Relaxed structures from a DFT study of P on W's site in WO3 (P21/c)

They can include metastable forms and reference structures, such as a clean host or a free molecule. Learned potentials proposed many of the starting structures, and made any amorphous part.

A periodic cell (120 O, 1 P and 39 W atoms, charge -1), relaxed in r2SCAN:
160
Lattice="5.0934 -10.3897 7.7434 -10.3788 -5.1948 -7.7494 5.4774 -10.3897 -7.7316" pbc="T T T"
O -4.77 -15.094 -13.704
O -6.308 -11.349 -11.585
O -1.099 -16.496 -11.514
O -3.592 -14.799 -11.439
O 0.029 -18.392 -9.947
O -2.584 -17.981 -9.895
W 1.565 -14.209 -9.92
O -5.278 -13.215 -9.942
O 0.045 -13.212 -9.894
W -3.741 -14.244 -9.84
O -2.575 -12.817 -9.835
W -1.081 -21.98 -9.435
O -2.226 -20.574 -9.437
W -1.047 -16.782 -9.388
O 0.492 -15.792 -9.396
W -6.308 -11.632 -9.404
W -1.092 -11.638 -9.378
O -4.801 -10.617 -9.442
O -7.482 -10.227 -9.426
O -2.198 -10.211 -9.417
O -4.837 -15.809 -9.252
O -2.201 -15.402 -9.243
O 1.494 -19.15 -7.774
O -3.797 -8.778 -7.808
O -1.173 -22.388 -7.728
O -1.037 -17.245 -7.682
O -3.8 -13.909 -7.675
O 1.597 -13.899 -7.736
O -6.347 -12.045 -7.694
O -1.092 -12.021 -7.664
O -6.34 -6.888 -7.727
O 4.291 -11.905 -7.639
P 1.219 -24.201 -6.317
O -7.89 -5.514 -6.159
O 2.555 -21.022 -6.082
O -0.092 -20.544 -6.07
W 1.424 -19.562 -6.068
O -2.645 -15.79 -6.063
O 2.833 -10.468 -6.056
W 1.489 -9.196 -6.069
W -3.905 -9.026 -6.061
O -5.272 -5.117 -6.064
O 2.664 -15.706 -5.989
O 0.037 -15.379 -5.987
O 5.27 -15.379 -5.992
W -3.842 -14.42 -5.998
W 1.661 -14.034 -5.983
O -2.59 -10.555 -6.009
O -5.272 -10.26 -6.031
O 0.067 -10.285 -6.043
O 2.623 -23.763 -5.715
O 0.353 -23.076 -5.729
W -1.317 -22.053 -5.565
O 2.965 -18.371 -5.56
O -2.345 -18.346 -5.61
W -0.998 -16.787 -5.562
O 3.103 -13.002 -5.58
O 5.749 -12.691 -5.57
W 4.461 -11.442 -5.558
O -2.265 -7.967 -5.62
O -4.897 -7.62 -5.574
O 0.368 -18.007 -5.501
W 4.022 -16.889 -5.531
O -2.299 -13.211 -5.48
O -4.925 -12.84 -5.451
O 0.382 -12.787 -5.545
W -6.433 -11.826 -5.544
W -1.288 -11.722 -5.522
O -7.544 -8.099 -5.495
O 2.989 -7.975 -5.515
O 0.429 -7.645 -5.54
W -1.056 -6.557 -5.531
W -6.631 -6.488 -5.528
O 3.889 -21.948 -3.883
O 1.453 -19.832 -3.909
O -3.846 -14.656 -3.861
O 1.499 -14.569 -3.907
O 6.698 -14.591 -3.9
O 1.443 -9.452 -3.893
O -3.817 -9.411 -3.911
O -3.867 -4.227 -3.898
O 4.063 -16.569 -3.803
O -1.202 -16.525 -3.831
O -6.56 -11.362 -3.846
O -1.206 -11.345 -3.8
O 4.247 -11.232 -3.837
O -1.174 -6.219 -3.806
W 1.361 -19.388 -2.204
W 6.631 -19.418 -2.19
O -0.152 -18.398 -2.234
O 5.121 -18.405 -2.169
O -2.747 -17.995 -2.183
O 2.527 -17.994 -2.16
O 7.791 -18.016 -2.173
W -3.94 -14.182 -2.16
W 1.371 -14.2 -2.189
W 6.637 -14.18 -2.193
O -5.461 -13.184 -2.249
O -0.152 -13.211 -2.182
O 5.103 -13.181 -2.177
O -2.759 -12.8 -2.212
O 2.524 -12.779 -2.186
W -3.931 -8.998 -2.21
W 1.363 -9.026 -2.191
O -0.172 -8.034 -2.169
W 1.387 -3.817 -2.182
O -0.144 -2.809 -2.15
O -2.764 -7.608 -2.15
O 2.503 -7.621 -2.145
O -2.736 -2.424 -2.142
O 5.544 -21.025 -1.753
O 8.162 -20.61 -1.655
W -1.248 -16.789 -1.66
W 4.051 -16.795 -1.65
O -4.999 -15.795 -1.711
O 0.302 -15.799 -1.71
O 5.575 -15.793 -1.694
O 2.899 -15.392 -1.655
W -1.261 -11.606 -1.679
O -5.017 -10.605 -1.711
O 0.28 -10.636 -1.67
O -2.403 -10.204 -1.663
O 2.878 -10.21 -1.651
W -1.23 -6.418 -1.659
O 0.294 -5.418 -1.68
O -2.387 -5.019 -1.693
O -2.4 -15.392 -1.612
W 4.025 -11.618 -1.594
O -4.107 -13.813 -0.076
O 6.612 -19.188 -0.041
O 1.338 -13.976 -0.03
O 6.567 -13.925 -0.033
O -1.368 -12.072 0.026
O 1.216 -8.832 -0.018
O 1.354 -3.573 -0.033
O 4.034 -17.21 0.054
O 3.895 -12.067 0.094
O -1.295 -6.796 0.06
O 2.45 -5.428 1.627
O 2.495 -15.759 1.701
O 7.676 -15.765 1.707
W 1.27 -14.445 1.67
W 6.568 -14.16 1.708
O 2.399 -10.555 1.73
O 5.028 -10.234 1.724
W 1.113 -9.15 1.707
W 1.338 -4.012 1.673
O 5.084 -15.419 1.756
O -0.308 -10.335 1.764
W -1.504 -11.894 2.136
O 2.75 -8 2.144
O -0.06 -12.967 2.162
O 5.351 -12.8 2.196
W 3.791 -11.722 2.242
O 0.126 -7.63 2.168
O 2.652 -13.134 2.265
O 1.217 -9.424 3.826
O 6.532 -14.594 3.851
O 3.847 -11.344 3.954
W 3.866 -11.601 6.099

A periodic cell (120 O, 1 P and 39 W atoms, charge +1), relaxed in r2SCAN:
160
Lattice="5.0934 -10.3897 7.7434 -10.3788 -5.1948 -7.7494 5.4774 -10.3897 -7.7316" pbc="T T T"
P -3.651 -14.784 -14.189
O -5.029 -15.286 -13.807
O -1.054 -16.542 -11.558
O -6.291 -11.355 -11.627
O -3.653 -14.922 -11.387
O 0.039 -18.41 -9.919
O -2.555 -18.005 -9.881
W 1.553 -14.223 -9.946
O -5.252 -13.202 -9.926
O 0.048 -13.203 -9.903
O -2.534 -12.812 -9.937
W -3.711 -14.229 -9.839
O -7.485 -10.233 -9.487
W -1.05 -22.006 -9.362
O -2.21 -20.61 -9.357
W -1.047 -16.808 -9.361
O 0.488 -15.821 -9.42
W -6.307 -11.631 -9.406
W -1.064 -11.616 -9.383
O -4.795 -10.611 -9.437
O -2.21 -10.206 -9.383
O -2.178 -15.415 -9.254
O -4.847 -15.789 -9.219
O 1.514 -19.204 -7.758
O 1.511 -13.959 -7.759
O -3.788 -8.752 -7.765
O -1.055 -17.277 -7.662
O -3.748 -13.916 -7.683
O -6.38 -11.992 -7.689
O -1.111 -12.016 -7.667
O 4.224 -11.983 -7.668
O -6.4 -6.81 -7.694
O -1.06 -22.419 -7.625
W 1.492 -19.611 -6.053
W 1.491 -9.188 -6.063
W -3.845 -9.125 -6.055
O -8.034 -5.386 -6.128
O -5.378 -4.979 -6.065
O 2.637 -21.022 -6.033
O 0.008 -20.723 -6.043
O -2.654 -15.793 -6.019
O 2.618 -15.738 -6.009
O -0.031 -15.399 -6.039
O 5.219 -15.363 -6.01
W -3.844 -14.417 -6.003
W 1.394 -14.276 -6.041
O -2.664 -10.545 -6.039
O 2.693 -10.541 -6.049
O -5.346 -10.175 -6.024
O -0.024 -10.175 -6.036
O 1.652 -23.78 -5.587
W -1.441 -21.949 -5.614
O -2.327 -18.398 -5.55
O 2.985 -18.388 -5.561
O 5.701 -12.762 -5.555
O 0.382 -12.749 -5.555
O -7.596 -7.979 -5.557
O 3.081 -7.998 -5.563
O 3.071 -23.625 -5.495
O 0.365 -18.062 -5.548
W -1.141 -17.016 -5.54
W 4.014 -16.877 -5.528
O -2.296 -13.166 -5.505
O 3.021 -13.131 -5.544
O -4.908 -12.773 -5.501
W -6.403 -11.755 -5.508
W 4.19 -11.751 -5.517
W -1.214 -11.74 -5.524
O -2.292 -7.979 -5.548
O -4.946 -7.556 -5.549
O 0.428 -7.546 -5.549
W -6.487 -6.551 -5.538
W -1.119 -6.591 -5.522
O 1.452 -19.827 -3.907
O -3.865 -14.6 -3.896
O 1.423 -14.602 -3.911
O 6.721 -14.598 -3.881
O -3.859 -9.412 -3.917
O 1.444 -9.396 -3.929
O -3.881 -4.252 -3.92
O 4.112 -21.692 -3.785
O -1.162 -16.613 -3.837
O 4.043 -16.562 -3.807
O -6.511 -11.369 -3.8
O -1.205 -11.346 -3.817
O 4.141 -11.342 -3.804
O -1.199 -6.18 -3.818
W 1.38 -19.41 -2.199
W 6.648 -19.409 -2.177
O -0.147 -18.419 -2.183
O 5.133 -18.386 -2.158
O -2.75 -18.024 -2.188
O 2.534 -18.007 -2.158
W -3.918 -14.208 -2.165
W 1.371 -14.197 -2.197
W 6.646 -14.197 -2.175
O -0.16 -13.203 -2.169
O 5.138 -13.181 -2.153
O 2.527 -12.812 -2.183
W -3.918 -9.013 -2.205
W 1.365 -9.002 -2.218
O -0.171 -8.018 -2.186
O -2.763 -7.619 -2.164
O 2.524 -7.612 -2.179
W 1.376 -3.823 -2.205
O -0.159 -2.839 -2.166
O -2.751 -2.449 -2.184
O 7.823 -18.01 -2.118
O -5.442 -13.204 -2.14
O -2.759 -12.814 -2.129
O -5.016 -15.859 -1.807
O -2.364 -15.435 -1.77
O 5.565 -20.987 -1.664
O 8.156 -20.617 -1.656
W -1.215 -16.813 -1.665
O 0.308 -15.815 -1.681
O 5.569 -15.791 -1.668
O 2.889 -15.407 -1.664
O -5.007 -10.619 -1.686
O 0.291 -10.597 -1.689
O -2.399 -10.217 -1.672
O 2.866 -10.207 -1.675
O 0.291 -5.431 -1.686
O -2.401 -5.023 -1.675
W 4.047 -16.803 -1.632
W -1.23 -11.604 -1.638
W 4.039 -11.591 -1.614
W -1.238 -6.413 -1.648
O -3.958 -14.25 -0.121
O 6.619 -19.151 -0.023
O 1.327 -13.973 -0.032
O 6.55 -13.91 0.004
O 1.294 -8.709 -0.034
O 1.346 -3.612 -0.042
O 4.003 -17.209 0.077
O -1.254 -11.988 0.072
O 3.89 -12.047 0.084
O -1.301 -6.813 0.065
O 2.412 -15.805 1.687
O 7.554 -15.763 1.733
O 4.962 -15.312 1.712
W 1.265 -14.419 1.667
W 6.339 -14.129 1.734
O 2.332 -10.555 1.694
O 4.996 -10.17 1.7
O -0.268 -10.124 1.723
W 1.2 -8.969 1.692
O 2.428 -5.395 1.726
W 1.276 -3.992 1.672
O 2.759 -13.196 2.223
O 0.163 -12.798 2.216
O 5.41 -12.66 2.195
W -1.253 -11.685 2.234
W 3.702 -11.654 2.192
O 2.806 -7.994 2.171
O 0.176 -7.514 2.177
O 6.479 -14.591 3.811
O 1.233 -9.377 3.832
O 3.772 -11.334 3.908
W 3.844 -11.624 6.083

A periodic cell (48 O and 16 W atoms), relaxed in HSE06:
64
Lattice="0 -10.3897 0 10.5708 0 0.0118 5.0934 -5.1948 7.7434" pbc="T T T"
O 3.97 -6.77 0.049
O 3.97 -1.575 0.049
O 9.255 -6.77 0.055
O 9.255 -1.575 0.055
O 2.466 -10.518 1.733
O 7.751 -10.518 1.739
O 5.062 -10.214 1.713
O 10.347 -10.214 1.719
W 1.249 -9.179 1.66
W 6.534 -9.179 1.666
O 2.466 -5.323 1.733
O 7.751 -5.323 1.739
O 5.062 -5.019 1.713
O 10.347 -5.019 1.719
W 1.249 -3.985 1.66
W 6.534 -3.985 1.666
O 5.435 -7.603 2.146
O 5.435 -2.408 2.146
W 3.924 -11.782 2.215
W 9.21 -11.782 2.221
O 2.746 -7.938 2.162
O 8.031 -7.938 2.168
O 10.72 -7.603 2.151
W 3.924 -6.587 2.215
W 9.21 -6.587 2.221
O 2.746 -2.743 2.162
O 8.031 -2.743 2.168
O 10.72 -2.408 2.151
O 6.487 -9.372 3.834
O 11.772 -9.372 3.84
O 6.487 -4.177 3.834
O 11.772 -4.177 3.84
O 3.892 -11.407 3.915
O 9.178 -11.407 3.921
O 3.892 -6.213 3.915
O 9.178 -6.213 3.921
W 6.455 -8.998 5.534
W 11.74 -8.998 5.54
W 6.455 -3.803 5.534
W 11.74 -3.803 5.54
O 4.944 -13.177 5.604
O 10.229 -13.177 5.61
O 7.633 -12.841 5.587
O 12.918 -12.841 5.593
O 4.944 -7.982 5.604
O 10.229 -7.982 5.61
O 7.633 -7.646 5.587
O 12.918 -7.646 5.593
O 5.317 -10.565 6.036
O 10.602 -10.565 6.042
O 7.913 -10.261 6.017
O 13.199 -10.261 6.023
O 5.317 -5.37 6.036
O 10.602 -5.37 6.042
O 7.913 -5.066 6.017
O 13.199 -5.066 6.023
W 9.13 -11.6 6.09
W 14.416 -11.6 6.096
W 9.13 -6.405 6.09
W 14.416 -6.405 6.096
O 6.409 -14.009 7.7
O 11.695 -14.009 7.706
O 6.409 -8.814 7.7
O 11.695 -8.814 7.706

A periodic cell (48 O, 1 P and 15 W atoms, charge +3), relaxed in HSE06:
64
Lattice="0 -10.3897 0 10.5708 0 0.0118 5.0934 -5.1948 7.7434" pbc="T T T"
O 1.261 -8.655 0.03
O 3.849 -6.656 0.009
O 4.02 -1.652 0.013
O 9.173 -1.439 0.105
O 6.709 -3.572 0.177
P 1.208 -8.416 1.513
O 2.502 -10.682 1.619
W 1.187 -3.953 1.638
O 5.168 -10.338 1.658
W 6.523 -9.197 1.651
O 7.647 -5.349 1.746
O 10.25 -4.921 1.677
O 7.913 -10.456 1.817
O 2.342 -5.416 1.791
O 4.967 -5.024 1.812
O 5.271 -7.679 2.001
O 10.737 -7.425 1.95
O 10.758 -2.282 1.973
O 2.562 -8.063 2.101
O 8.007 -7.897 2.138
W 9.124 -11.87 2.22
W 3.834 -6.571 2.162
W 9.061 -6.47 2.156
W 6.411 -4.041 2.179
O 2.827 -2.885 2.161
O 5.551 -2.428 2.159
W 3.919 -1.476 2.157
O 11.2 -9.743 2.263
O 8.09 -2.866 2.351
O 12.254 -10.468 2.773
O 3.871 -11.452 3.834
O 6.39 -9.261 3.789
O 11.639 -4.073 3.798
O 9.288 -11.422 3.9
O 3.844 -6.337 3.871
O 9.17 -6.216 3.87
O 6.45 -4.264 3.952
O 12.875 -12.807 5.548
W 6.397 -8.946 5.504
W 11.681 -3.755 5.509
O 4.948 -13.176 5.633
O 7.595 -12.84 5.579
O 10.29 -8.038 5.59
O 7.617 -7.607 5.556
O 10.178 -13.143 5.685
O 4.908 -7.922 5.676
O 12.869 -7.63 5.665
W 6.582 -14.256 5.857
O 7.868 -10.236 5.87
O 13.137 -10.239 5.901
O 13.146 -5.044 5.908
W 14.48 -11.721 6.023
W 9.11 -11.527 6.043
O 5.248 -10.523 5.959
W 9.243 -6.59 6.036
O 10.545 -5.368 5.991
O 10.586 -10.492 6.061
W 14.361 -6.357 6.118
O 5.255 -5.322 6.092
O 7.889 -5.06 6.067
W 11.863 -9.006 6.202
O 11.741 -14.069 7.695
O 14.287 -11.906 7.74
O 6.452 -8.872 7.677

A periodic cell (48 O, 1 P and 15 W atoms, charge +2, net moment 1 μB), relaxed in HSE06:
64
Lattice="0 -10.3897 0 10.5708 0 0.0118 5.0934 -5.1948 7.7434" pbc="T T T"
O 9.315 -6.807 0.047
O 9.235 -1.516 0.045
O 3.801 -6.851 0.14
O 6.699 -3.456 0.136
O 3.946 -1.514 0.137
P 11.268 -8.842 1.284
O 2.364 -10.523 1.577
O 10.359 -10.012 1.562
O 5.06 -10.227 1.703
W 6.554 -9.203 1.669
O 7.79 -5.331 1.742
O 10.378 -5.011 1.717
W 1.3 -4.006 1.671
O 7.773 -10.547 1.812
O 2.451 -5.435 1.785
O 5.147 -4.877 1.762
W 6.83 -3.76 1.824
O 2.205 -9.287 1.96
O 5.386 -7.624 2.023
O 10.795 -2.332 2.047
O 8.07 -7.939 2.142
O 10.861 -7.617 2.074
W 4.172 -6.277 2.095
O 2.808 -2.75 2.145
W 4.033 -11.814 2.228
W 9.406 -11.596 2.193
W 9.166 -6.531 2.179
O 8.213 -2.696 2.275
O 5.538 -2.379 2.344
O 6.476 -9.314 3.802
O 3.927 -6.303 3.816
O 6.559 -4.223 3.828
O 11.732 -4.105 3.807
O 3.788 -11.288 3.864
O 9.388 -11.328 3.893
O 9.231 -6.249 3.88
O 11.567 -9.516 4.053
O 4.921 -13.113 5.432
W 6.573 -9.076 5.526
W 11.85 -3.879 5.536
W 6.394 -3.765 5.521
O 7.632 -12.855 5.567
O 12.915 -12.827 5.585
W 11.677 -8.991 5.648
O 12.92 -7.667 5.569
O 7.642 -7.644 5.59
O 10.243 -13.139 5.715
O 4.98 -7.992 5.688
O 10.193 -7.925 5.756
O 7.893 -10.32 5.913
O 13.15 -5.107 5.882
O 5.271 -10.534 5.993
O 5.223 -5.325 5.971
O 10.521 -5.301 6.041
W 14.377 -11.562 6.092
W 14.467 -6.547 6.056
O 7.826 -5.075 6.067
W 9.189 -11.716 6.166
O 13.142 -10.262 6.157
W 9.089 -6.366 6.153
O 10.509 -10.529 6.316
O 6.176 -13.826 7.609
O 11.775 -14.079 7.713
O 6.505 -8.887 7.715

A periodic cell (48 O, 1 P and 15 W atoms, charge +1), relaxed in HSE06:
64
Lattice="0 -10.3897 0 10.5708 0 0.0118 5.0934 -5.1948 7.7434" pbc="T T T"
O 9.268 -1.518 0.038
O 3.804 -6.876 0.139
O 9.277 -6.803 0.054
O 6.663 -3.474 0.138
O 3.933 -1.565 0.079
P 11.375 -8.857 1.341
O 2.562 -10.414 1.483
O 10.481 -10.072 1.641
O 5.18 -10.288 1.677
W 6.593 -9.197 1.655
O 10.393 -5.026 1.686
W 1.308 -4.015 1.663
O 7.87 -10.494 1.789
O 2.458 -5.448 1.779
O 7.789 -5.265 1.815
O 5.159 -4.952 1.788
W 6.736 -3.64 1.858
O 2.247 -9.118 2.005
O 5.371 -7.674 2.029
O 10.822 -7.633 2.049
W 4.155 -6.33 2.095
O 10.769 -2.388 2.053
W 3.856 -11.688 2.19
W 9.447 -11.567 2.204
O 8.04 -7.901 2.167
W 9.122 -6.473 2.176
O 2.753 -2.735 2.163
O 8.157 -2.625 2.262
O 5.422 -2.375 2.265
O 6.489 -9.355 3.799
O 3.906 -6.346 3.816
O 11.728 -4.141 3.811
O 9.396 -11.347 3.914
O 3.767 -11.232 3.855
O 9.253 -6.226 3.885
O 6.526 -4.164 3.851
O 11.577 -9.599 4.106
O 4.89 -13.113 5.436
W 6.58 -9.093 5.517
W 11.86 -3.893 5.534
O 7.611 -12.848 5.607
O 12.901 -12.816 5.557
O 12.911 -7.665 5.586
O 7.632 -7.649 5.553
W 6.368 -3.763 5.563
O 10.238 -13.158 5.71
W 11.665 -9.006 5.671
O 4.978 -8.021 5.679
O 10.185 -7.941 5.708
O 7.905 -10.322 5.921
O 5.227 -5.357 5.929
O 13.17 -5.102 5.885
O 5.278 -10.554 6.005
W 14.465 -6.574 6.045
O 7.834 -5.076 6.041
W 14.369 -11.566 6.102
W 9.089 -6.368 6.117
O 10.538 -5.31 6.056
W 9.189 -11.737 6.164
O 13.154 -10.253 6.181
O 10.508 -10.549 6.341
O 6.115 -13.892 7.604
O 11.806 -14.056 7.697
O 6.523 -8.891 7.705

A periodic cell (48 O, 1 P and 15 W atoms, net moment 1 μB), relaxed in HSE06:
64
Lattice="0 -10.3897 0 10.5708 0 0.0118 5.0934 -5.1948 7.7434" pbc="T T T"
O 3.948 -6.781 0.032
O 9.245 -6.803 0.029
O 6.563 -3.701 0.139
O 3.862 -1.483 0.064
O 9.345 -1.463 0.086
P 1.31 -9.079 1.422
W 6.547 -9.148 1.647
W 1.259 -3.956 1.633
O 2.358 -10.264 1.705
O 5.188 -10.347 1.671
O 7.956 -10.339 1.692
O 10.797 -10.233 1.731
O 2.602 -5.207 1.698
O 10.51 -5.205 1.673
W 6.551 -4.115 1.83
O 2.453 -7.945 1.945
O 10.698 -7.935 1.945
O 5.172 -5.251 1.865
O 7.92 -5.269 1.87
O 5.23 -7.791 2.135
O 2.561 -2.582 2.142
O 10.581 -2.543 2.123
W 9.187 -11.755 2.196
W 3.895 -11.749 2.188
O 7.924 -7.831 2.157
W 3.776 -6.682 2.159
W 9.342 -6.706 2.158
O 7.91 -2.573 2.202
O 5.211 -2.543 2.195
O 6.495 -9.39 3.809
O 11.775 -4.197 3.816
O 3.851 -11.327 3.885
O 9.228 -11.35 3.895
O 3.687 -6.4 3.87
O 9.409 -6.388 3.865
O 6.51 -4.094 3.883
O 11.794 -9.269 4.005
O 12.896 -12.815 5.547
W 6.45 -8.981 5.506
O 7.62 -7.628 5.536
W 11.732 -3.789 5.51
W 6.447 -14.16 5.626
O 4.919 -13.16 5.576
O 10.215 -13.175 5.569
O 7.623 -12.798 5.59
O 4.933 -7.983 5.589
W 11.731 -9.002 5.668
O 10.184 -8 5.781
O 12.898 -7.613 5.815
O 5.299 -5.38 5.902
O 7.937 -5.067 5.895
O 5.321 -10.564 6.021
O 7.927 -10.232 6.005
O 13.21 -5.027 6.012
W 9.122 -11.588 6.072
W 14.415 -11.59 6.071
O 10.613 -10.592 6.085
O 13.21 -10.25 6.091
W 9.142 -6.407 6.089
W 14.392 -6.398 6.098
O 10.608 -5.359 6.055
O 6.404 -14.02 7.653
O 11.677 -13.966 7.695
O 6.397 -8.798 7.675

A periodic cell (48 O, 1 P and 15 W atoms, charge -1), relaxed in HSE06:
64
Lattice="0 -10.3897 0 10.5708 0 0.0118 5.0934 -5.1948 7.7434" pbc="T T T"
O 9.312 -6.849 0.022
O 3.776 -1.362 0.011
O 3.931 -6.833 0.056
O 6.767 -3.503 0.074
P 0.892 -9.301 1.287
O 10.365 -10.378 1.411
W 6.576 -9.165 1.635
O 5.262 -5.043 1.611
W 1.333 -4.018 1.623
O 7.711 -10.583 1.694
O 4.984 -10.139 1.669
O 10.619 -5.285 1.669
O 2.175 -10.185 1.778
O 2.716 -5.152 1.757
W 6.357 -3.673 1.766
O 7.961 -5.37 1.89
O 10.907 -8.059 1.961
O 5.201 -2.338 2.027
W 3.585 -11.395 2.105
O 8.115 -8.049 2.1
O 5.573 -7.603 2.137
W 9.19 -6.579 2.135
O 10.6 -2.599 2.074
O 2.56 -2.49 2.08
W 9.233 -11.794 2.168
O 2.892 -7.845 2.295
W 4.017 -6.591 2.251
O 7.977 -2.699 2.322
O 9.318 -11.354 3.85
O 3.768 -11.253 3.826
O 6.498 -9.434 3.792
O 11.802 -4.177 3.805
O 6.389 -4.127 3.819
O 9.424 -6.444 3.866
O 4.045 -6.129 3.95
O 11.615 -9.55 4.054
O 4.906 -13.189 5.541
O 12.907 -12.826 5.547
W 6.486 -9.036 5.489
O 7.657 -7.685 5.512
O 12.933 -7.654 5.461
W 11.766 -3.819 5.51
O 10.232 -13.192 5.575
O 7.62 -12.872 5.575
W 11.787 -9.048 5.647
O 4.973 -8.029 5.577
W 6.463 -3.847 5.559
O 7.927 -5.115 5.735
O 10.224 -8.011 5.854
O 5.334 -10.606 5.99
O 7.931 -10.306 5.963
W 14.401 -6.453 6.035
W 9.166 -6.446 6.024
O 10.601 -5.364 6.014
O 13.194 -5.072 5.986
W 14.453 -11.653 6.067
W 9.161 -11.639 6.114
O 13.231 -10.281 6.099
O 5.306 -5.419 6.059
O 10.602 -10.599 6.233
O 6.404 -14.152 7.61
O 11.713 -14.021 7.666
O 6.464 -8.876 7.654
O 14.248 -6.891 7.724

A periodic cell (48 O and 16 W atoms), relaxed in DD-RSH-CAM:
64
Lattice="0 -10.3897 0 10.5708 0 0.0118 5.0934 -5.1948 7.7434" pbc="T T T"
O 3.969 -6.692 0.041
O 9.255 -6.692 0.047
O 3.969 -1.497 0.041
O 9.255 -1.497 0.047
W 1.254 -9.182 1.668
W 6.54 -9.182 1.674
W 1.254 -3.987 1.668
W 6.54 -3.987 1.674
O 2.516 -10.46 1.794
O 7.801 -10.46 1.799
O 5.115 -10.257 1.764
O 10.4 -10.257 1.77
O 2.516 -5.265 1.794
O 7.801 -5.265 1.799
O 5.115 -5.062 1.764
O 10.4 -5.062 1.77
O 2.7 -7.881 2.105
O 7.985 -7.881 2.111
O 5.387 -7.644 2.094
O 10.672 -7.644 2.1
O 2.7 -2.686 2.105
O 7.985 -2.686 2.111
O 5.387 -2.449 2.094
O 10.672 -2.449 2.1
W 3.923 -11.783 2.206
W 9.208 -11.783 2.212
W 3.923 -6.589 2.206
W 9.208 -6.589 2.212
O 6.481 -9.295 3.842
O 11.767 -9.295 3.848
O 6.481 -4.1 3.842
O 11.767 -4.1 3.848
O 3.898 -11.484 3.907
O 9.183 -11.484 3.913
O 3.898 -6.29 3.907
O 9.183 -6.29 3.913
W 6.456 -8.996 5.543
W 11.742 -8.996 5.549
W 6.456 -3.801 5.543
W 11.742 -3.801 5.549
O 7.679 -12.899 5.644
O 12.965 -12.899 5.65
O 7.679 -7.704 5.644
O 12.965 -7.704 5.65
O 4.992 -13.135 5.655
O 10.277 -13.135 5.661
O 4.992 -7.94 5.655
O 10.277 -7.94 5.661
O 5.264 -10.522 5.986
O 10.55 -10.522 5.992
O 7.863 -10.32 5.956
O 13.148 -10.32 5.962
O 5.264 -5.327 5.986
O 10.55 -5.327 5.992
O 7.863 -5.125 5.956
O 13.148 -5.125 5.962
W 9.125 -11.597 6.082
W 14.41 -11.597 6.087
W 9.125 -6.402 6.082
W 14.41 -6.402 6.088
O 6.41 -14.088 7.708
O 11.695 -14.088 7.714
O 6.41 -8.893 7.708
O 11.695 -8.893 7.714

A periodic cell (48 O, 1 P and 15 W atoms, charge +3), relaxed in DD-RSH-CAM:
64
Lattice="0 -10.3897 0 10.5708 0 0.0118 5.0934 -5.1948 7.7434" pbc="T T T"
O 1.286 -8.672 0.013
O 4.044 -1.585 0.009
O 9.181 -1.36 0.107
O 6.735 -3.681 0.18
P 1.195 -8.427 1.479
W 1.188 -3.964 1.65
O 2.557 -10.641 1.652
O 5.201 -10.363 1.733
W 6.527 -9.211 1.661
O 10.285 -4.96 1.74
O 2.373 -5.382 1.842
O 7.684 -5.318 1.821
O 7.923 -10.437 1.861
O 10.698 -7.477 1.889
O 5.001 -5.069 1.853
O 10.721 -2.308 1.942
O 5.227 -7.71 1.956
O 2.522 -8.021 2.059
O 7.979 -7.875 2.068
O 2.803 -2.851 2.101
O 5.526 -2.467 2.079
W 9.114 -11.871 2.219
O 11.239 -9.753 2.216
W 3.828 -6.59 2.165
W 9.063 -6.483 2.154
W 6.405 -4.048 2.19
W 3.925 -1.487 2.153
O 8.053 -2.832 2.311
O 12.294 -10.447 2.758
O 3.881 -11.538 3.831
O 6.39 -9.166 3.802
O 11.644 -3.993 3.811
O 9.294 -11.468 3.891
O 3.841 -6.407 3.862
O 9.17 -6.309 3.861
O 6.432 -4.199 3.953
W 6.397 -8.934 5.512
W 11.679 -3.745 5.519
O 7.65 -12.892 5.604
O 12.923 -12.868 5.618
O 10.362 -7.974 5.635
O 7.677 -7.663 5.622
O 4.994 -13.102 5.678
O 10.234 -13.076 5.731
O 4.977 -7.847 5.728
O 12.94 -7.697 5.745
O 7.804 -10.293 5.822
O 13.067 -10.302 5.826
W 6.59 -14.266 5.86
O 5.184 -10.452 5.909
O 10.475 -5.307 5.937
O 13.082 -5.107 5.871
W 14.486 -11.706 6.024
W 9.09 -11.517 6.044
O 10.511 -10.424 6.034
W 9.256 -6.589 6.038
O 5.19 -5.245 6.049
O 7.828 -5.108 6.037
W 14.349 -6.338 6.128
W 11.874 -9.044 6.215
O 11.721 -14.147 7.709
O 8.925 -11.79 7.746
O 14.292 -11.82 7.735
O 6.435 -8.94 7.694

A periodic cell (48 O, 1 P and 15 W atoms, charge +2, net moment 1 μB), relaxed in DD-RSH-CAM:
64
Lattice="0 -10.3897 0 10.5708 0 0.0118 5.0934 -5.1948 7.7434" pbc="T T T"
O 9.33 -6.732 0.025
O 9.237 -1.448 0.026
O 3.793 -6.797 0.147
O 3.944 -1.424 0.141
O 6.699 -3.519 0.152
P 11.261 -8.876 1.278
O 2.359 -10.504 1.608
O 10.378 -10.029 1.609
W 6.566 -9.207 1.671
W 1.315 -4.012 1.677
O 5.098 -10.249 1.762
O 2.492 -5.397 1.831
O 7.834 -5.299 1.788
O 10.42 -5.042 1.774
O 5.189 -4.92 1.824
W 6.84 -3.769 1.833
O 7.8 -10.512 1.857
O 2.19 -9.278 1.934
O 5.381 -7.644 1.969
O 10.839 -7.637 2.016
O 10.765 -2.352 1.993
O 8.065 -7.908 2.069
W 4.19 -6.296 2.096
O 2.786 -2.718 2.086
W 4.039 -11.824 2.215
W 9.411 -11.604 2.192
W 9.182 -6.535 2.178
O 8.184 -2.659 2.234
O 5.504 -2.416 2.307
O 3.769 -11.343 3.845
O 6.492 -9.231 3.809
O 3.929 -6.391 3.795
O 6.576 -4.16 3.838
O 11.732 -4.032 3.812
O 9.41 -11.382 3.882
O 9.219 -6.327 3.87
O 11.5 -9.416 4.067
O 4.972 -13.056 5.447
W 6.587 -9.089 5.528
W 11.86 -3.894 5.534
W 6.39 -3.757 5.529
O 7.671 -12.908 5.635
O 12.964 -12.89 5.643
O 12.968 -7.717 5.616
W 11.669 -8.976 5.664
O 5.039 -7.936 5.737
O 7.696 -7.703 5.66
O 10.291 -13.082 5.771
O 10.246 -7.857 5.836
O 13.089 -5.167 5.821
O 5.213 -10.473 5.934
O 7.844 -10.377 5.858
O 5.157 -5.274 5.902
W 14.476 -6.553 6.047
O 10.447 -5.238 5.984
O 7.764 -5.132 6.035
W 14.367 -11.55 6.076
O 13.082 -10.314 6.094
W 9.194 -11.717 6.175
W 9.073 -6.352 6.158
O 10.45 -10.477 6.299
O 6.14 -13.894 7.607
O 11.772 -14.162 7.717
O 6.5 -8.966 7.723
